Pr2VB2 (P42/mnm)

The starting structure is that of Pr2WC2 (P42/mnm), with W replaced by V, and C replaced by B.

Method
VASP relaxed the atoms and the lattice in PBE, with PBE PAW potentials (B, V_pv, Pr_3), a 520 eV cutoff, Gaussian smearing of 0.1 eV and 5×5×3 k-points along the computed cell's own vectors. The spins are collinear and spin–orbit coupling is left out, so no moment has an orbital part. An atom's moment is the part within a sphere round it, so the atoms' moments needn't add up to the cell's.

Computing times, on virtual CPUs of a shared server
Method | k-points | Work | Runs | Total CPU time
PBE (VASP) | 5×5×3 | 1 cell of 20 atoms, relaxed | 5 | 2.1 h
A total includes any relaxation, mostly from another method's geometry, and further runs for band edges, spin states, other properties or references, whose cells and meshes can differ.

The 4f electrons of Pr are frozen in the core, as in Pr³⁺, so no computed moment includes theirs. By Hund's rules the free ion has 3.2 μB, from spin and orbit together, and a crystal's field can lower that. The PBE formation energy is against the pure elements, each relaxed by the same method, and has no fitted corrections. In a test on known compounds, such values lay typically 0.05 eV per atom from measured enthalpies, and over 0.18 in one case of ten.

Results
Net spin moment of the 20-atom cell, without the 4f electrons of Pr: PBE gives 0.00 μB
Formation energy: PBE gives 0.092 eV/atom
Volume: PBE gives 19.58 Å³ per atom

In PBE the state given has no atom with a moment of 0.1 μB or more, and no gap or one of under 0.1 eV. Its spins started with sizes of 2.5 μB on V. The crystal was first relaxed from a start with parallel spins, and two other patterns of signs were then tried at that geometry. Both ended with much the same moments as the first. An order that wasn't tried may lie lower. The relaxation kept the symmetry of the atoms and their starting spins. Any distortions of under 0.02 Å were then averaged out.

As the formation energy is positive, the crystal is unstable against its elements in this method.

Structure
The crystal is tetragonal, P42/mnm (No. 136), with a = 6.033 Å, c = 10.757 Å. These and the sites are of the conventional cell, and the computed one has 20 atoms.

Element | Site | Position | Spin moment in PBE, without the 4f electrons of Pr (μB)
B | 4e | 0, 0, 0.1361 | 0.00
B | 4c | 0, 1/2, 0 | 0.00
V | 4f | 0.1714, 0.1714, 0 | 0.00
Pr | 8j | 0.1920, 0.1920, 0.3469 | 0.00